Relaxed structures: TaMoRh3Co3

One point defect at a time was put into TaMoRh3Co3: Co vacancy; Mo-on-Co antisite. The perfect cell has 24 atoms. Its lattice was held, and the atoms relaxed.

TaMoRh3Co3 (P-6m2), spin-polarized, relaxed in r2SCAN:
{"group": "P-6m2", "cell": {"a": 5.343, "c": 4.271}, "sites": [["Co", "3k", 0.3315, 0.1657, 0.5], ["Mo", "1a", 0, 0, 0], ["Rh", "3j", 0.5046, 0.0092, 0], ["Ta", "1d", "1/3", "2/3", 0.5]]}

TaMoRh3Co3 (P-6m2), spin-polarized, relaxed in r2SCAN+rVV10:
{"group": "P-6m2", "cell": {"a": 5.328, "c": 4.252}, "sites": [["Co", "3k", 0.3315, 0.1657, 0.5], ["Mo", "1a", 0, 0, 0], ["Rh", "3j", 0.5047, 0.0093, 0], ["Ta", "1d", "1/3", "2/3", 0.5]]}

A neutral Co vacancy in TaMoRh3Co3 (P-6m2), 24-atom cell, spin-polarized, relaxed in r2SCAN:
23
Lattice="2.6716 -4.6273 -4.2705 -5.3432 0 -4.2705 2.6716 4.6273 -4.2705" pbc="T T T"
Co 0.005 -1.524 -10.672
Co 1.275 0.715 -10.681
Rh 2.678 0.043 -8.568
Rh -1.297 -2.351 -8.535
Rh 1.302 -2.341 -8.514
Mo -0.03 0.017 -8.541
Mo 5.307 0.011 -8.531
Rh -1.369 2.294 -8.541
Ta -2.663 -1.547 -6.406
Co 0.019 -1.462 -6.401
Ta 2.676 -1.547 -6.413
Co -3.996 0.742 -6.394
Co 3.997 0.75 -6.41
Co -1.322 0.791 -6.402
Co 1.322 0.758 -6.41
Ta 0.006 3.083 -6.398
Rh -1.284 -2.329 -4.277
Rh 1.309 -2.348 -4.298
Mo -0.028 0.026 -4.28
Rh 2.672 0.039 -4.271
Rh 1.376 2.29 -4.271
Rh -2.655 0.04 -4.243
Co 0.031 -1.538 -2.147

A neutral Co vacancy in TaMoRh3Co3 (P-6m2), 24-atom cell, spin-polarized, relaxed in PBEsol:
23
Lattice="2.6585 -4.6047 -4.1866 -5.3171 0 -4.1866 2.6585 4.6047 -4.1866" pbc="T T T"
Co -0.004 -1.504 -10.486
Co -1.321 0.74 -10.472
Co 1.256 0.751 -10.474
Rh -1.28 -2.342 -8.372
Rh -2.653 0.044 -8.378
Mo -0.004 0.002 -8.373
Rh 2.668 0.05 -8.378
Rh -1.365 2.275 -8.369
Ta 2.636 -1.56 -6.285
Ta -2.67 -1.528 -6.28
Co -0.022 -1.463 -6.272
Co -3.955 0.766 -6.288
Co -1.301 0.774 -6.274
Co 1.301 0.755 -6.261
Co 2.676 3.042 -6.272
Ta 0.01 3.102 -6.274
Rh -1.27 -2.325 -4.187
Rh 1.295 -2.35 -4.201
Mo -0.018 0.012 -4.159
Rh -2.634 0.053 -4.172
Rh -1.368 2.269 -4.182
Rh 1.375 2.276 -4.187
Mo -0.02 0.01 -0.027

A neutral Co vacancy in TaMoRh3Co3 (P-6m2), 24-atom cell, spin-polarized, relaxed in r2SCAN+rVV10:
23
Lattice="2.6642 -4.6146 -4.2518 -5.3284 0 -4.2518 2.6642 4.6146 -4.2518" pbc="T T T"
Co 0.006 -1.519 -10.626
Co 1.275 0.717 -10.635
Rh -1.293 -2.344 -8.498
Rh 1.297 -2.335 -8.476
Mo -0.029 0.017 -8.504
Rh 2.671 0.045 -8.531
Mo 5.293 0.011 -8.499
Rh -1.366 2.288 -8.503
Ta -2.657 -1.542 -6.378
Co 0.016 -1.462 -6.373
Ta 2.667 -1.545 -6.386
Co -3.983 0.742 -6.367
Co 3.986 0.749 -6.383
Co -1.32 0.788 -6.373
Co 1.318 0.754 -6.381
Ta 0.007 3.077 -6.37
Rh -1.281 -2.323 -4.257
Rh 1.305 -2.343 -4.281
Mo -0.027 0.025 -4.256
Rh 2.664 0.039 -4.252
Rh 1.373 2.284 -4.252
Rh -2.647 0.042 -4.223
Co 0.03 -1.536 -2.137

A neutral Mo-on-Co antisite in TaMoRh3Co3 (P-6m2), 24-atom cell, spin-polarized, relaxed in r2SCAN:
24
Lattice="2.6716 -4.6273 -4.2705 -5.3432 0 -4.2705 2.6716 4.6273 -4.2705" pbc="T T T"
Mo 0.045 -0.033 -12.711
Co -0.008 -1.532 -10.67
Co 1.302 0.77 -10.663
Rh -1.307 -2.343 -8.544
Rh 1.284 -2.322 -8.545
Mo 0.006 -0.003 -8.541
Rh 2.653 0.048 -8.537
Rh -2.662 0.051 -8.54
Rh -1.376 2.28 -8.542
Ta -2.674 -1.541 -6.406
Co -0.016 -1.513 -6.419
Ta 2.702 -1.472 -6.404
Co -1.356 0.76 -6.402
Co 1.323 0.773 -6.412
Co 4.007 0.795 -6.41
Ta -0.046 3.023 -6.408
Co 2.649 3.066 -6.399
Mo 0.051 -0.022 -4.371
Rh -1.296 -2.324 -4.267
Rh 1.3 -2.324 -4.267
Rh -2.68 0.037 -4.274
Rh 1.362 2.299 -4.271
Mo -1.259 0.727 -2.135
Co 1.341 0.801 -2.142

A neutral Mo-on-Co antisite in TaMoRh3Co3 (P-6m2), 24-atom cell, spin-polarized, relaxed in PBEsol:
24
Lattice="2.6585 -4.6047 -4.1866 -5.3171 0 -4.1866 2.6585 4.6047 -4.1866" pbc="T T T"
Co -0.016 -1.525 -10.468
Co -1.315 0.759 -10.474
Co 1.279 0.752 -10.457
Rh -1.283 -2.336 -8.375
Rh 1.276 -2.307 -8.391
Mo 0.002 -0.001 -8.373
Rh 2.636 0.048 -8.355
Rh -2.655 0.064 -8.362
Rh -1.383 2.267 -8.385
Mo -2.629 4.581 -8.335
Ta -2.651 -1.54 -6.28
Co -0.012 -1.484 -6.289
Ta 2.678 -1.494 -6.271
Co -3.975 0.778 -6.294
Co -1.315 0.76 -6.273
Co 1.312 0.776 -6.279
Ta -0.026 3.032 -6.289
Co 2.656 3.054 -6.266
Rh -1.277 -2.326 -4.185
Rh 1.288 -2.311 -4.158
Rh -2.672 0.04 -4.215
Mo 0.035 -0.013 -4.225
Rh 1.364 2.282 -4.187
Mo -1.292 0.746 -2.093

A neutral Mo-on-Co antisite in TaMoRh3Co3 (P-6m2), 24-atom cell, spin-polarized, relaxed in r2SCAN+rVV10:
24
Lattice="2.6642 -4.6146 -4.2518 -5.3284 0 -4.2518 2.6642 4.6146 -4.2518" pbc="T T T"
Mo 0.043 -0.033 -12.657
Co -0.009 -1.529 -10.623
Co 1.299 0.768 -10.616
Rh -1.303 -2.337 -8.506
Rh 1.281 -2.315 -8.508
Mo 0.005 -0.003 -8.504
Rh 2.645 0.048 -8.499
Rh -2.655 0.052 -8.501
Rh -1.372 2.274 -8.506
Ta -2.666 -1.537 -6.378
Co -0.016 -1.508 -6.391
Ta 2.695 -1.468 -6.375
Co -3.99 0.797 -6.384
Co -1.351 0.759 -6.375
Co 1.32 0.772 -6.384
Co 3.996 0.791 -6.381
Ta -0.045 3.015 -6.38
Co 2.643 3.057 -6.371
Mo 0.05 -0.021 -4.351
Rh -2.673 0.036 -4.257
Rh 1.358 2.292 -4.252
Rh -1.292 -2.318 -4.249
Rh 1.296 -2.318 -4.247
Mo -1.257 0.726 -2.126
